Relaxed structures: ZnCN2

Hydrostatic pressure was applied to ZnCN2. The atoms and the lattice relaxed at each pressure.

ZnCN2 (I-42d), relaxed in r2SCANh (our DFT code):
{"group": "I-42d", "cell": {"a": 8.788, "c": 5.403}, "sites": [["C", "8d", 0.0687, 0.25, 0.625], ["N", "16e", 0.0724, 0.1915, 0.8296], ["Zn", "8d", 0.0467, 0.75, 0.125]]}

ZnCN2 (I-42d), at 2 GPa, relaxed in HSE06 (our DFT code):
{"group": "I-42d", "cell": {"a": 8.768, "c": 5.409}, "sites": [["C", "8d", 0.0682, 0.25, 0.625], ["N", "16e", 0.072, 0.1917, 0.8291], ["Zn", "8d", 0.0467, 0.75, 0.125]]}

ZnCN2 (I-42d), at 2 GPa, relaxed in PBEsol (our DFT code):
{"group": "I-42d", "cell": {"a": 8.587, "c": 5.45}, "sites": [["C", "8d", 0.065, 0.25, 0.625], ["N", "16e", 0.07, 0.1928, 0.8312], ["Zn", "8d", 0.0465, 0.75, 0.125]]}

ZnCN2 (I-42d), at 2 GPa, relaxed in r2SCAN (our DFT code):
{"group": "I-42d", "cell": {"a": 8.595, "c": 5.463}, "sites": [["C", "8d", 0.064, 0.25, 0.625], ["N", "16e", 0.0686, 0.1927, 0.8295], ["Zn", "8d", 0.0472, 0.75, 0.125]]}

ZnCN2 (I-42d), at 2 GPa, relaxed in r2SCAN+D4 (our DFT code):
{"group": "I-42d", "cell": {"a": 8.506, "c": 5.488}, "sites": [["C", "8d", 0.0617, 0.25, 0.625], ["N", "16e", 0.0667, 0.1936, 0.8293], ["Zn", "8d", 0.0477, 0.75, 0.125]]}

ZnCN2 (I-42d), at 2 GPa, relaxed in r2SCANh (our DFT code):
{"group": "I-42d", "cell": {"a": 8.599, "c": 5.454}, "sites": [["C", "8d", 0.0643, 0.25, 0.625], ["N", "16e", 0.0687, 0.1929, 0.8291], ["Zn", "8d", 0.0474, 0.75, 0.125]]}

ZnCN2 (I-42d), at 2 GPa, relaxed in LDA (CP2K):
{"group": "I-42d", "cell": {"a": 8.41, "c": 5.473}, "sites": [["C", "8d", 0.0611, 0.25, 0.625], ["N", "16e", 0.0672, 0.1948, 0.8315], ["Zn", "8d", 0.0477, 0.75, 0.125]]}

ZnCN2 (I-42d), at 4 GPa, relaxed in HSE06 (our DFT code):
{"group": "I-42d", "cell": {"a": 8.583, "c": 5.46}, "sites": [["C", "8d", 0.0638, 0.25, 0.625], ["N", "16e", 0.0683, 0.1931, 0.8287], ["Zn", "8d", 0.0475, 0.75, 0.125]]}

ZnCN2 (I-42d), at 4 GPa, relaxed in PBEsol (our DFT code):
{"group": "I-42d", "cell": {"a": 8.383, "c": 5.514}, "sites": [["C", "8d", 0.0591, 0.25, 0.625], ["N", "16e", 0.0652, 0.1954, 0.8309], ["Zn", "8d", 0.0483, 0.75, 0.125]]}

ZnCN2 (I-42d), at 4 GPa, relaxed in r2SCAN (our DFT code):
{"group": "I-42d", "cell": {"a": 8.402, "c": 5.522}, "sites": [["C", "8d", 0.0587, 0.25, 0.625], ["N", "16e", 0.0642, 0.1948, 0.8291], ["Zn", "8d", 0.0484, 0.75, 0.125]]}

ZnCN2 (I-42d), at 4 GPa, relaxed in r2SCAN+D4 (our DFT code):
{"group": "I-42d", "cell": {"a": 8.31, "c": 5.55}, "sites": [["C", "8d", 0.056, 0.25, 0.625], ["N", "16e", 0.062, 0.1958, 0.8288], ["Zn", "8d", 0.049, 0.75, 0.125]]}

ZnCN2 (I-42d), at 4 GPa, relaxed in r2SCANh (our DFT code):
{"group": "I-42d", "cell": {"a": 8.408, "c": 5.512}, "sites": [["C", "8d", 0.0592, 0.25, 0.625], ["N", "16e", 0.0644, 0.1948, 0.8287], ["Zn", "8d", 0.0485, 0.75, 0.125]]}

ZnCN2 (I-42d), at 4 GPa, relaxed in LDA (CP2K):
{"group": "I-42d", "cell": {"a": 8.207, "c": 5.54}, "sites": [["C", "8d", 0.0544, 0.25, 0.625], ["N", "16e", 0.062, 0.1984, 0.8314], ["Zn", "8d", 0.0506, 0.75, 0.125]]}

ZnCN2 (I-42d), at 6 GPa, relaxed in HSE06 (our DFT code):
{"group": "I-42d", "cell": {"a": 8.391, "c": 5.521}, "sites": [["C", "8d", 0.0582, 0.25, 0.625], ["N", "16e", 0.0636, 0.1956, 0.8285], ["Zn", "8d", 0.0494, 0.75, 0.125]]}

ZnCN2 (I-42d), at 6 GPa, relaxed in PBEsol (our DFT code):
{"group": "I-42d", "cell": {"a": 8.176, "c": 5.582}, "sites": [["C", "8d", 0.0521, 0.25, 0.625], ["N", "16e", 0.0597, 0.1989, 0.8307], ["Zn", "8d", 0.0511, 0.75, 0.125]]}

ZnCN2 (I-42d), at 6 GPa, relaxed in r2SCAN (our DFT code):
{"group": "I-42d", "cell": {"a": 8.212, "c": 5.583}, "sites": [["C", "8d", 0.0528, 0.25, 0.625], ["N", "16e", 0.0593, 0.1974, 0.8287], ["Zn", "8d", 0.0502, 0.75, 0.125]]}

ZnCN2 (I-42d), at 6 GPa, relaxed in r2SCAN+D4 (our DFT code):
{"group": "I-42d", "cell": {"a": 8.119, "c": 5.61}, "sites": [["C", "8d", 0.0498, 0.25, 0.625], ["N", "16e", 0.0568, 0.1986, 0.8284], ["Zn", "8d", 0.051, 0.75, 0.125]]}

ZnCN2 (I-42d), at 6 GPa, relaxed in r2SCANh (our DFT code):
{"group": "I-42d", "cell": {"a": 8.217, "c": 5.574}, "sites": [["C", "8d", 0.0533, 0.25, 0.625], ["N", "16e", 0.0595, 0.1975, 0.8283], ["Zn", "8d", 0.0504, 0.75, 0.125]]}

ZnCN2 (I-42d), at 6 GPa, relaxed in LDA (CP2K):
{"group": "I-42d", "cell": {"a": 8.01, "c": 5.604}, "sites": [["C", "8d", 0.0468, 0.25, 0.625], ["N", "16e", 0.0561, 0.2028, 0.8314], ["Zn", "8d", 0.0546, 0.75, 0.125]]}
